Relaxed structures: PtPS

In PtPS, one S atom in 16 was replaced by Cl, Se or Br. All runs used one cell of 48 atoms, in which the atoms and the lattice relaxed.

Cl substituting for S in PtPS (P213), 1 in 16, relaxed in r2SCAN:
{"group": "R3", "cell": {"a": 16.597, "c": 10.093}, "sites": [["Cl", "3a", 0, 0, 0.5867], ["P", "3a", 0, 0, 0.3779], ["P", "9b", 0.0477, 0.7022, 0.2024], ["P", "9b", 0.0483, 0.2027, 0.2028], ["P", "9b", 0.1309, 0.0122, 0.8677], ["P", "9b", 0.1541, 0.4517, 0.2061], ["P", "9b", 0.1693, 0.8299, 0.7261], ["Pt", "3a", 0, 0, 0.9849], ["Pt", "9b", 0.0008, 0.501, 0.9871], ["Pt", "9b", 0.0786, 0.6689, 0.6709], ["Pt", "9b", 0.0805, 0.1815, 0.6779], ["Pt", "9b", 0.0938, 0.4234, 0.672], ["Pt", "9b", 0.1623, 0.0733, 0.3384], ["S", "9b", 0.0145, 0.3807, 0.1326], ["S", "9b", 0.0154, 0.8826, 0.1299], ["S", "9b", 0.0354, 0.8196, 0.4669], ["S", "9b", 0.1681, 0.337, 0.9372], ["S", "9b", 0.1802, 0.7136, 0.4657]]}

Cl substituting for S in PtPS (P213), 1 in 16, relaxed in PBEsol:
{"group": "R3", "cell": {"a": 16.452, "c": 10.0}, "sites": [["Cl", "3a", 0, 0, 0.5869], ["P", "3a", 0, 0, 0.3742], ["P", "9b", 0.047, 0.7031, 0.2034], ["P", "9b", 0.0475, 0.2036, 0.2041], ["P", "9b", 0.1298, 0.0102, 0.8685], ["P", "9b", 0.1556, 0.4528, 0.2066], ["P", "9b", 0.1692, 0.83, 0.7234], ["Pt", "3a", 0, 0, 0.9883], ["Pt", "9b", 0.0004, 0.5007, 0.9905], ["Pt", "9b", 0.0795, 0.6679, 0.6697], ["Pt", "9b", 0.0824, 0.18, 0.676], ["Pt", "9b", 0.0915, 0.4225, 0.6709], ["Pt", "9b", 0.1638, 0.0758, 0.3379], ["S", "9b", 0.0135, 0.3803, 0.1322], ["S", "9b", 0.0142, 0.8821, 0.1304], ["S", "9b", 0.0358, 0.8206, 0.4668], ["S", "9b", 0.1678, 0.336, 0.9383], ["S", "9b", 0.1798, 0.7134, 0.4648]]}

Se substituting for S in PtPS (P213), 1 in 16, relaxed in r2SCAN:
{"group": "R3", "cell": {"a": 16.545, "c": 10.144}, "sites": [["P", "3a", 0, 0, 0.3829], ["P", "9b", 0.0474, 0.7023, 0.2023], ["P", "9b", 0.048, 0.203, 0.2022], ["P", "9b", 0.1315, 0.0116, 0.8701], ["P", "9b", 0.1546, 0.4522, 0.2021], ["P", "9b", 0.1671, 0.3345, 0.7269], ["Pt", "3a", 0, 0, 0.9851], ["Pt", "9b", 0.0786, 0.6715, 0.6716], ["Pt", "9b", 0.0791, 0.1742, 0.6727], ["Pt", "9b", 0.0924, 0.4213, 0.6719], ["Pt", "9b", 0.1625, 0.0736, 0.3369], ["Pt", "9b", 0.1666, 0.8331, 0.3184], ["S", "9b", 0.0146, 0.382, 0.1321], ["S", "9b", 0.0151, 0.8821, 0.1314], ["S", "9b", 0.0346, 0.8185, 0.4657], ["S", "9b", 0.1668, 0.3338, 0.937], ["S", "9b", 0.1812, 0.7163, 0.4668], ["Se", "3a", 0, 0, 0.6082]]}

Se substituting for S in PtPS (P213), 1 in 16, relaxed in PBEsol:
{"group": "R3", "cell": {"a": 16.412, "c": 10.047}, "sites": [["P", "3a", 0, 0, 0.3797], ["P", "9b", 0.0466, 0.7032, 0.2032], ["P", "9b", 0.0472, 0.2037, 0.2033], ["P", "9b", 0.1305, 0.0098, 0.8707], ["P", "9b", 0.1562, 0.4531, 0.203], ["P", "9b", 0.1674, 0.3351, 0.7245], ["Pt", "3a", 0, 0, 0.9883], ["Pt", "9b", 0.0796, 0.6702, 0.6704], ["Pt", "9b", 0.0809, 0.1738, 0.6716], ["Pt", "9b", 0.0904, 0.4203, 0.6708], ["Pt", "9b", 0.1637, 0.0759, 0.3361], ["Pt", "9b", 0.1667, 0.8331, 0.3218], ["S", "9b", 0.0137, 0.3816, 0.1317], ["S", "9b", 0.0142, 0.8818, 0.1311], ["S", "9b", 0.035, 0.8193, 0.4653], ["S", "9b", 0.1668, 0.3337, 0.9384], ["S", "9b", 0.1804, 0.7157, 0.466], ["Se", "3a", 0, 0, 0.6087]]}

Br substituting for S in PtPS (P213), 1 in 16, relaxed in r2SCAN:
{"group": "R3", "cell": {"a": 16.613, "c": 10.127}, "sites": [["Br", "3a", 0, 0, 0.5995], ["P", "3a", 0, 0, 0.3705], ["P", "9b", 0.0477, 0.7021, 0.202], ["P", "9b", 0.0487, 0.2031, 0.2024], ["P", "9b", 0.132, 0.0121, 0.8696], ["P", "9b", 0.1536, 0.451, 0.2045], ["P", "9b", 0.1691, 0.8309, 0.7272], ["Pt", "3a", 0, 0, 0.9844], ["Pt", "9b", 0.0007, 0.5009, 0.986], ["Pt", "9b", 0.0785, 0.6701, 0.6712], ["Pt", "9b", 0.0803, 0.1813, 0.6771], ["Pt", "9b", 0.0929, 0.4225, 0.6729], ["Pt", "9b", 0.1628, 0.0732, 0.337], ["S", "9b", 0.0142, 0.3805, 0.1325], ["S", "9b", 0.0155, 0.8822, 0.1293], ["S", "9b", 0.0352, 0.8191, 0.4661], ["S", "9b", 0.1679, 0.336, 0.9374], ["S", "9b", 0.1807, 0.7156, 0.4667]]}

Br substituting for S in PtPS (P213), 1 in 16, relaxed in PBEsol:
{"group": "R3", "cell": {"a": 16.466, "c": 10.03}, "sites": [["Br", "3a", 0, 0, 0.5994], ["P", "3a", 0, 0, 0.3634], ["P", "9b", 0.0469, 0.7031, 0.2032], ["P", "9b", 0.0479, 0.2039, 0.2038], ["P", "9b", 0.1306, 0.01, 0.8703], ["P", "9b", 0.1552, 0.4522, 0.2052], ["P", "9b", 0.1689, 0.8308, 0.7247], ["Pt", "3a", 0, 0, 0.9878], ["Pt", "9b", 0.0003, 0.5006, 0.9897], ["Pt", "9b", 0.0794, 0.6689, 0.6701], ["Pt", "9b", 0.0823, 0.1797, 0.6751], ["Pt", "9b", 0.0908, 0.4215, 0.6718], ["Pt", "9b", 0.1646, 0.0758, 0.3368], ["S", "9b", 0.0132, 0.3803, 0.1321], ["S", "9b", 0.0142, 0.8817, 0.1299], ["S", "9b", 0.0355, 0.82, 0.4658], ["S", "9b", 0.1675, 0.8325, 0.9387], ["S", "9b", 0.1802, 0.7151, 0.4659]]}
